Relaxed structures: NiFe

The amount of Re in NiFe was varied, by putting it in place of one Ni atom in cells of 32, 16 and 8 atoms. In each cell the atoms and the lattice relaxed.

NiFe (P4/mmm), spin-polarized, relaxed in optB86b-vdW (VASP):
{"group": "P4/mmm", "cell": {"a": 2.484, "c": 3.558}, "sites": [["Fe", "1a", 0, 0, 0], ["Ni", "1d", 0.5, 0.5, 0.5]]}

NiFe (P4/mmm), spin-polarized, relaxed in rMS-RPBEl (VASP):
{"group": "P4/mmm", "cell": {"a": 2.501, "c": 3.549}, "sites": [["Fe", "1a", 0, 0, 0], ["Ni", "1d", 0.5, 0.5, 0.5]]}

Re substituting for Ni in NiFe (P4/mmm), 6.25% Re, spin-polarized, relaxed in r2SCAN (our DFT code) (doubtful):
{"group": "I4/mmm", "cell": {"a": 10.068, "c": 7.118}, "sites": [["Fe", "16k", 0.1245, 0.3755, 0.25], ["Fe", "16m", 0.1267, 0.1267, 0.2561], ["Ni", "2b", 0, 0, 0.5], ["Ni", "4c", 0, 0.5, 0], ["Ni", "8h", 0.2487, 0.2487, 0], ["Ni", "8i", 0, 0.2529, 0], ["Ni", "8j", 0, 0.2515, 0.5], ["Re", "2a", 0, 0, 0]]}

Re substituting for Ni in NiFe (P4/mmm), 6.25% Re, spin-polarized, relaxed in PBEsol (our DFT code) (doubtful):
{"group": "I4/mmm", "cell": {"a": 9.915, "c": 7.065}, "sites": [["Fe", "16k", 0.1248, 0.3752, 0.25], ["Fe", "16m", 0.126, 0.126, 0.2525], ["Ni", "2b", 0, 0, 0.5], ["Ni", "4c", 0, 0.5, 0], ["Ni", "8h", 0.2495, 0.2495, 0], ["Ni", "8i", 0, 0.2537, 0], ["Ni", "8j", 0, 0.2507, 0.5], ["Re", "2a", 0, 0, 0]]}

Re substituting for Ni in NiFe (P4/mmm), 6.25% Re, spin-polarized, relaxed in r2SCAN+rVV10 (our DFT code) (doubtful):
{"group": "I4/mmm", "cell": {"a": 10.032, "c": 7.094}, "sites": [["Fe", "16k", 0.1245, 0.3755, 0.25], ["Fe", "16m", 0.1267, 0.1267, 0.2561], ["Ni", "2b", 0, 0, 0.5], ["Ni", "4c", 0, 0.5, 0], ["Ni", "8h", 0.2487, 0.2487, 0], ["Ni", "8i", 0, 0.253, 0], ["Ni", "8j", 0, 0.2515, 0.5], ["Re", "2a", 0, 0, 0]]}

Re substituting for Ni in NiFe (P4/mmm), 12.5% Re, spin-polarized, relaxed in r2SCAN (our DFT code) (doubtful):
{"group": "I4/mmm", "cell": {"a": 7.119, "c": 7.164}, "sites": [["Fe", "16n", 0, 0.2523, 0.2463], ["Ni", "2a", 0, 0, 0], ["Ni", "4c", 0, 0.5, 0], ["Ni", "8h", 0.2479, 0.2479, 0], ["Re", "2b", 0, 0, 0.5]]}

Re substituting for Ni in NiFe (P4/mmm), 12.5% Re, spin-polarized, relaxed in PBEsol (our DFT code) (doubtful):
{"group": "I4/mmm", "cell": {"a": 7.017, "c": 7.092}, "sites": [["Fe", "16n", 0, 0.2515, 0.2491], ["Ni", "2a", 0, 0, 0], ["Ni", "4c", 0, 0.5, 0], ["Ni", "8h", 0.2461, 0.2461, 0], ["Re", "2b", 0, 0, 0.5]]}

Re substituting for Ni in NiFe (P4/mmm), 12.5% Re, spin-polarized, relaxed in r2SCAN+rVV10 (our DFT code) (doubtful):
{"group": "I4/mmm", "cell": {"a": 7.094, "c": 7.139}, "sites": [["Fe", "16n", 0, 0.2523, 0.2463], ["Ni", "2a", 0, 0, 0], ["Ni", "4c", 0, 0.5, 0], ["Ni", "8h", 0.2477, 0.2477, 0], ["Re", "2b", 0, 0, 0.5]]}

Re substituting for Ni in NiFe (P4/mmm), 25% Re, spin-polarized, relaxed in r2SCAN (our DFT code):
{"group": "I4/mmm", "cell": {"a": 5.052, "c": 7.274}, "sites": [["Fe", "8f", 0.25, 0.25, 0.25], ["Ni", "2b", 0, 0, 0.5], ["Ni", "4c", 0, 0.5, 0], ["Re", "2a", 0, 0, 0]]}

Re substituting for Ni in NiFe (P4/mmm), 25% Re, spin-polarized, relaxed in PBEsol (our DFT code):
{"group": "I4/mmm", "cell": {"a": 4.986, "c": 7.128}, "sites": [["Fe", "8f", 0.25, 0.25, 0.25], ["Ni", "2b", 0, 0, 0.5], ["Ni", "4c", 0, 0.5, 0], ["Re", "2a", 0, 0, 0]]}

Re substituting for Ni in NiFe (P4/mmm), 25% Re, spin-polarized, relaxed in optB86b-vdW (VASP) (doubtful):
{"group": "I4/mmm", "cell": {"a": 5.018, "c": 7.179}, "sites": [["Fe", "8f", 0.25, 0.25, 0.25], ["Ni", "2b", 0, 0, 0.5], ["Ni", "4c", 0, 0.5, 0], ["Re", "2a", 0, 0, 0]]}

Re substituting for Ni in NiFe (P4/mmm), 25% Re, spin-polarized, relaxed in rMS-RPBEl (VASP) (doubtful):
{"group": "I4/mmm", "cell": {"a": 5.037, "c": 7.215}, "sites": [["Fe", "8f", 0.25, 0.25, 0.25], ["Ni", "2b", 0, 0, 0.5], ["Ni", "4c", 0, 0.5, 0], ["Re", "2a", 0, 0, 0]]}

Re substituting for Ni in NiFe (P4/mmm), 25% Re, spin-polarized, relaxed in r2SCAN+rVV10 (our DFT code):
{"group": "I4/mmm", "cell": {"a": 5.036, "c": 7.244}, "sites": [["Fe", "8f", 0.25, 0.25, 0.25], ["Ni", "2b", 0, 0, 0.5], ["Ni", "4c", 0, 0.5, 0], ["Re", "2a", 0, 0, 0]]}

Re substituting for Ni in NiFe (P4/mmm), 25% Re, spin-polarized, relaxed in WC (SIESTA) (doubtful):
{"group": "I4/mmm", "cell": {"a": 5.005, "c": 7.162}, "sites": [["Fe", "8f", 0.25, 0.25, 0.25], ["Ni", "2b", 0, 0, 0.5], ["Ni", "4c", 0, 0.5, 0], ["Re", "2a", 0, 0, 0]]}
